Relaxed structures: AuSn4

Films of AuSn4 with (110) faces were cut to different thicknesses. Each has the bulk's composition, and bare surfaces. The in-plane lattice was held at the bulk's, and all atoms relaxed.

The (110) surface of AuSn4 (Ccce), 5.7 Å film, relaxed in r2SCAN (VASP):
10
Lattice="6.4893 0 0 0 6.8101 0 0 0 18.2134" pbc="T T F"
Sn 1.452 6.799 6.808
Sn 5.173 3.165 7.594
Sn 5.061 0.128 7.774
Au 3.138 4.974 8.163
Sn 2.116 2.426 8.399
Sn 1.128 6.173 9.814
Au 0.107 3.625 10.05
Sn 4.673 1.661 10.439
Sn 4.561 5.434 10.619
Sn 1.793 1.8 11.406

The (110) surface of AuSn4 (Ccce), 5.7 Å film, relaxed in PBEsol (VASP):
10
Lattice="6.447 0 0 0 6.7281 0 0 0 18.2134" pbc="T T F"
Sn 1.42 6.719 6.771
Sn 5.196 3.23 7.619
Sn 5.014 0.148 7.773
Au 3.07 4.926 8.139
Sn 2.134 2.364 8.419
Sn 1.089 6.131 9.795
Au 0.154 3.569 10.074
Sn 4.656 1.62 10.441
Sn 4.474 5.265 10.595
Sn 1.804 1.777 11.442

The (110) surface of AuSn4 (Ccce), 8.6 Å film, relaxed in r2SCAN (VASP):
15
Lattice="6.4893 0 0 0 6.8101 0 0 0 21.0772" pbc="T T F"
Sn 1.771 0.279 6.839
Sn 5.345 0.214 7.58
Sn 5.583 3.309 7.797
Au 3.431 5.069 8.085
Sn 2.109 2.7 8.553
Sn 1.067 5.899 9.491
Sn 4.445 1.612 10.261
Au 0.104 3.49 10.539
Sn 4.445 5.369 10.816
Sn 1.067 1.082 11.586
Sn 2.109 4.281 12.524
Au 3.431 1.912 12.992
Sn 5.583 3.672 13.28
Sn 5.345 6.767 13.497
Sn 1.771 6.702 14.239

The (110) surface of AuSn4 (Ccce), 8.6 Å film, relaxed in PBEsol (VASP):
15
Lattice="6.447 0 0 0 6.7281 0 0 0 21.0772" pbc="T T F"
Sn 1.767 0.308 6.833
Sn 5.287 0.265 7.601
Sn 5.56 3.354 7.831
Au 3.381 5.046 8.084
Sn 2.126 2.66 8.596
Sn 1.047 5.845 9.475
Sn 4.416 1.607 10.308
Au 0.127 3.448 10.539
Sn 4.416 5.29 10.769
Sn 1.047 1.052 11.602
Sn 2.126 4.237 12.481
Au 3.381 1.851 12.993
Sn 5.56 3.543 13.246
Sn 5.287 6.632 13.476
Sn 1.767 6.589 14.244

The (110) surface of AuSn4 (Ccce), 11.5 Å film, relaxed in r2SCAN (VASP):
20
Lattice="6.4893 0 0 0 6.8101 0 0 0 23.941" pbc="T T F"
Sn 1.482 0.105 6.789
Sn 5.104 0.093 7.611
Sn 5.304 3.105 7.787
Au 3.2 4.949 7.873
Sn 1.932 2.583 8.431
Sn 1.072 5.922 9.622
Sn 4.142 1.727 10.416
Au 6.444 3.41 10.443
Sn 4.492 5.519 10.524
Sn 1.021 1.18 11.806
Sn 2.224 4.183 12.135
Sn 5.241 6.654 13.417
Au 3.29 1.953 13.498
Sn 5.592 3.636 13.525
Sn 2.172 6.251 14.319
Sn 1.312 2.779 15.51
Au 0.045 0.414 16.068
Sn 4.43 2.258 16.153
Sn 4.63 5.27 16.33
Sn 1.762 5.257 17.152

The (110) surface of AuSn4 (Ccce), 11.5 Å film, relaxed in PBEsol (VASP):
20
Lattice="6.447 0 0 0 6.7281 0 0 0 23.941" pbc="T T F"
Sn 1.492 0.185 6.766
Sn 5.049 0.194 7.635
Sn 5.321 3.217 7.823
Au 3.154 4.961 7.931
Sn 1.985 2.551 8.543
Sn 1.005 5.888 9.554
Sn 4.17 1.711 10.532
Au 6.42 3.41 10.471
Sn 4.402 5.403 10.527
Sn 1.055 1.147 11.766
Sn 2.168 4.151 12.175
Sn 5.5 3.587 13.409
Sn 5.268 6.624 13.414
Au 3.25 1.888 13.47
Sn 2.218 6.139 14.387
Sn 1.238 2.747 15.398
Au 0.07 0.337 16.01
Sn 4.349 2.081 16.118
Sn 4.622 5.105 16.306
Sn 1.732 5.113 17.175
